Relaxed structures: Pd2Cd

In Pd2Cd, a fraction x of the Cd atoms was replaced by Ga. Every composition used one cell of 12 atoms with 4 of these sites, and the atoms and the lattice relaxed.

Pd2Cd (P-1), relaxed in r2SCAN:
{"group": "P-1", "cell": {"a": 4.176, "b": 4.75, "c": 5.597, "alpha": 78.96, "beta": 89.96, "gamma": 63.94}, "sites": [["Cd", "2i", 0.3406, 0.319, 0.6827], ["Pd", "1a", 0, 0, 0], ["Pd", "1b", 0, 0, 0.5], ["Pd", "2i", 0.33, 0.3397, 0.173]]}

Pd2Cd (P-1), relaxed in PBEsol:
{"group": "P-1", "cell": {"a": 4.117, "b": 4.727, "c": 5.56, "alpha": 78.2, "beta": 89.95, "gamma": 64.2}, "sites": [["Cd", "2i", 0.34, 0.3202, 0.6802], ["Pd", "1a", 0, 0, 0], ["Pd", "1b", 0, 0, 0.5], ["Pd", "2i", 0.3302, 0.3394, 0.1703]]}

Pd2Cd (P-1), relaxed in r2SCAN+D3(BJ):
{"group": "P-1", "cell": {"a": 4.144, "b": 4.723, "c": 5.562, "alpha": 78.77, "beta": 89.95, "gamma": 64.01}, "sites": [["Cd", "2i", 0.3402, 0.3198, 0.6817], ["Pd", "1a", 0, 0, 0], ["Pd", "1b", 0, 0, 0.5], ["Pd", "2i", 0.3301, 0.3394, 0.1726]]}

Pd2Cd (P-1), relaxed in HSE06:
{"group": "P-1", "cell": {"a": 4.247, "b": 4.715, "c": 5.59, "alpha": 81.0, "beta": 89.99, "gamma": 63.27}, "sites": [["Cd", "2i", 0.3403, 0.3195, 0.6856], ["Pd", "1a", 0, 0, 0], ["Pd", "1b", 0, 0, 0.5], ["Pd", "2i", 0.3303, 0.339, 0.1765]]}

Pd8Cd3Ga (P1), relaxed in PBEsol:
12
Lattice="-4.1744 -2.0552 -0.0801 -3.0314 2.0637 -5.4705 1.1453 -4.1069 -5.3808" pbc="T T T"
Pd -2.484 -2.096 -8.139
Cd -4.025 0.009 -7.196
Ga -3.925 -4.105 -7.126
Pd -5.548 -2.148 -6.508
Pd -1.401 -4.026 -6.411
Pd -7.18 0.004 -5.556
Pd -3.061 -2.047 -5.452
Pd -0.458 -2.073 -4.55
Pd -4.662 0.03 -4.494
Cd -2.042 -0.01 -3.767
Cd -2.086 -4.086 -3.727
Pd -3.668 -1.987 -2.747

Pd8Cd3Ga (P1), relaxed in r2SCAN+D3(BJ):
12
Lattice="-4.1579 -2.0694 -0.1105 -3.058 2.077 -5.5085 1.1018 -4.1353 -5.3892" pbc="T T T"
Pd -2.541 -2.111 -8.181
Ga -3.952 -4.133 -7.172
Cd -4.065 0.009 -7.232
Pd -5.564 -2.178 -6.588
Pd -1.434 -4.042 -6.457
Pd -7.183 -0.001 -5.624
Pd -3.095 -2.058 -5.485
Pd -0.49 -2.092 -4.564
Pd -4.678 0.034 -4.514
Cd -2.109 -4.111 -3.765
Cd -2.056 -0.013 -3.806
Pd -3.676 -1.999 -2.777

Pd8Cd3Ga (P1), relaxed in HSE06:
12
Lattice="-4.0982 -2.1342 -0.2106 -3.139 2.1353 -5.658 0.957 -4.263 -5.4431" pbc="T T T"
Pd -2.69 -2.178 -8.35
Ga -4.067 -4.268 -7.375
Cd -4.192 0.004 -7.383
Pd -5.616 -2.281 -6.859
Pd -1.57 -4.148 -6.617
Pd -7.189 -0.028 -5.865
Pd -3.193 -2.107 -5.624
Pd -0.583 -2.168 -4.668
Pd -4.722 0.041 -4.604
Cd -2.169 -4.22 -3.903
Cd -2.092 -0.031 -3.945
Pd -3.697 -2.056 -2.89

Pd4CdGa (P1), relaxed in r2SCAN:
12
Lattice="-4.2966 -1.9586 -0.1154 -3.1576 1.9586 -5.6727 1.1364 -3.9119 -5.5539" pbc="T T T"
Pd -2.835 -1.954 -8.444
Ga -3.995 0.001 -7.251
Ga -3.996 -3.913 -7.249
Pd -5.656 -1.957 -6.839
Pd -1.361 -3.913 -6.722
Pd -3.124 -1.956 -5.692
Pd -4.836 0.001 -4.801
Pd -0.541 -1.955 -4.684
Cd -2.233 -3.913 -3.895
Cd -2.232 0.002 -3.896
Pd -3.973 -1.957 -2.888
Pd -4.262 -1.959 -0.137

Pd4CdGa (P1), relaxed in PBEsol:
12
Lattice="-4.2388 -1.9658 -0.0808 -3.0722 1.9643 -5.5408 1.1641 -3.9278 -5.4588" pbc="T T T"
Pd -2.663 -1.964 -8.252
Ga -3.94 -3.929 -7.147
Ga -3.939 0 -7.147
Pd -1.331 -3.929 -6.555
Pd -5.568 -1.965 -6.637
Pd -3.056 -1.965 -5.554
Pd -4.726 -0.001 -4.663
Pd -0.489 -1.964 -4.582
Cd -2.143 -3.929 -3.799
Cd -2.142 0 -3.8
Pd -3.828 -1.965 -2.792
Pd -4.221 -1.966 -0.095

Pd4CdGa (P1), relaxed in r2SCAN+D3(BJ):
12
Lattice="-4.2495 -1.9614 -0.1027 -3.1076 1.9597 -5.5906 1.1388 -3.9181 -5.4863" pbc="T T T"
Pd -2.741 -1.959 -8.319
Ga -3.966 -3.92 -7.185
Ga -3.965 -0.001 -7.186
Pd -5.597 -1.961 -6.724
Pd -1.349 -3.919 -6.621
Pd -3.085 -1.96 -5.606
Pd -4.766 -0.001 -4.714
Pd -0.518 -1.959 -4.611
Cd -2.18 -3.919 -3.837
Cd -2.178 0 -3.838
Pd -3.881 -1.96 -2.832
Pd -4.225 -1.962 -0.119

Pd4CdGa (P1), relaxed in HSE06:
12
Lattice="-4.2923 -1.9655 -0.124 -3.1651 1.9656 -5.7017 1.1237 -3.9236 -5.5729" pbc="T T T"
Pd -2.845 -1.959 -8.479
Ga -4.007 -3.925 -7.275
Ga -4.005 0.002 -7.277
Pd -5.665 -1.963 -6.883
Pd -1.374 -3.925 -6.757
Pd -3.136 -1.962 -5.725
Pd -4.84 0.001 -4.823
Pd -0.549 -1.961 -4.697
Cd -2.238 -3.925 -3.922
Cd -2.237 0.002 -3.924
Pd -3.971 -1.963 -2.904
Pd -4.261 -1.966 -0.15

Pd8CdGa3 (P1), relaxed in PBEsol:
12
Lattice="-4.1537 -1.9768 -0.1273 -3.0654 1.963 -5.5035 1.083 -3.9569 -5.3908" pbc="T T T"
Pd -2.644 -1.93 -8.188
Ga -3.922 -3.981 -7.167
Ga -3.981 -0.003 -7.05
Pd -5.502 -2.024 -6.73
Pd -1.387 -3.934 -6.478
Pd -7.173 -0.013 -5.651
Pd -3.097 -1.987 -5.496
Pd -0.552 -2.063 -4.484
Pd -4.731 0.092 -4.509
Ga -2.192 -3.94 -3.877
Cd -2.103 -0.018 -3.804
Pd -3.684 -2.052 -2.815

Pd8CdGa3 (P1), relaxed in r2SCAN+D3(BJ):
12
Lattice="-4.1512 -1.9793 -0.1633 -3.1047 1.9553 -5.5519 1.0384 -3.9657 -5.4141" pbc="T T T"
Pd -2.706 -1.927 -8.252
Ga -3.955 -3.993 -7.235
Ga -4.02 -0.016 -7.073
Pd -5.529 -2.038 -6.839
Pd -1.422 -3.945 -6.539
Pd -7.197 -0.031 -5.739
Pd -3.143 -1.992 -5.551
Pd -0.592 -2.08 -4.528
Pd -4.78 0.099 -4.531
Ga -2.236 -3.936 -3.927
Cd -2.14 -0.035 -3.847
Pd -3.733 -2.073 -2.865

Pd8CdGa3 (P1), relaxed in HSE06:
12
Lattice="-4.1828 -1.9912 -0.1902 -3.1585 1.9616 -5.6307 1.0154 -3.9932 -5.4731" pbc="T T T"
Pd -2.763 -1.936 -8.363
Ga -4.002 -4.019 -7.322
Ga -4.073 -0.025 -7.132
Pd -5.598 -2.056 -6.969
Pd -1.455 -3.972 -6.635
Pd -7.273 -0.038 -5.852
Pd -3.205 -2.01 -5.637
Pd -0.632 -2.111 -4.589
Pd -4.852 0.111 -4.583
Ga -2.3 -3.958 -4.009
Cd -2.184 -0.045 -3.92
Pd -3.797 -2.097 -2.926

Pd2Ga (P-1), relaxed in r2SCAN:
{"group": "P-1", "cell": {"a": 3.874, "b": 4.63, "c": 5.485, "alpha": 81.7, "beta": 89.95, "gamma": 65.28}, "sites": [["Ga", "2i", 0.3592, 0.282, 0.7101], ["Pd", "1a", 0, 0, 0], ["Pd", "1b", 0, 0, 0.5], ["Pd", "2i", 0.318, 0.364, 0.2047]]}

Pd2Ga (P-1), relaxed in PBEsol:
{"group": "P-1", "cell": {"a": 3.865, "b": 4.601, "c": 5.444, "alpha": 99.17, "beta": 90.03, "gamma": 114.83}, "sites": [["Ga", "2i", 0.3554, 0.7112, 0.7066], ["Pd", "1a", 0, 0, 0], ["Pd", "1b", 0, 0, 0.5], ["Pd", "2i", 0.3206, 0.641, 0.2003]]}

Pd2Ga (P-1), relaxed in r2SCAN+D3(BJ):
{"group": "P-1", "cell": {"a": 3.865, "b": 4.594, "c": 5.45, "alpha": 81.45, "beta": 89.96, "gamma": 65.12}, "sites": [["Ga", "2i", 0.357, 0.2864, 0.7078], ["Pd", "1a", 0, 0, 0], ["Pd", "1b", 0, 0, 0.5], ["Pd", "2i", 0.3192, 0.3614, 0.2034]]}

Pd2Ga (P-1), relaxed in HSE06:
{"group": "P-1", "cell": {"a": 3.878, "b": 4.627, "c": 5.498, "alpha": 98.07, "beta": 90.08, "gamma": 114.76}, "sites": [["Ga", "2i", 0.359, 0.7186, 0.7116], ["Pd", "1a", 0, 0, 0], ["Pd", "1b", 0, 0, 0.5], ["Pd", "2i", 0.3183, 0.6365, 0.2051]]}
